Relaxed structures: PbCdSe2

In PbCdSe2, every Cd atom was replaced by Mg or Zn. Each began in the structure of PbCdSe2, and the atoms and the lattice relaxed within its symmetry.

PbZnSe2 (R-3m), unstable to distortion according to a learned potential, relaxed in PBEsol (VASP):
{"group": "R-3m", "cell": {"a": 3.988, "c": 20.015}, "sites": [["Pb", "3b", 0, 0, 0.5], ["Se", "6c", 0, 0, 0.2645], ["Zn", "3a", 0, 0, 0]]}

PbZnSe2 (R-3m), unstable to distortion according to a learned potential, relaxed in LDA (GPAW):
{"group": "R-3m", "cell": {"a": 3.936, "c": 19.815}, "sites": [["Pb", "3b", 0, 0, 0.5], ["Se", "6c", 0, 0, 0.2648], ["Zn", "3a", 0, 0, 0]]}

PbZnSe2 (R-3m), held on the lattice of PbCdSe2, relaxed in PBEsol (VASP):
{"group": "R-3m", "cell": {"a": 4.156, "c": 20.257}, "sites": [["Pb", "3b", 0, 0, 0.5], ["Se", "6c", 0, 0, 0.2641], ["Zn", "3a", 0, 0, 0]]}

PbZnSe2 (R-3m), held on the lattice of PbCdSe2, relaxed in LDA (CP2K):
{"group": "R-3m", "cell": {"a": 4.116, "c": 19.984}, "sites": [["Pb", "3b", 0, 0, 0.5], ["Se", "6c", 0, 0, 0.2637], ["Zn", "3a", 0, 0, 0]]}
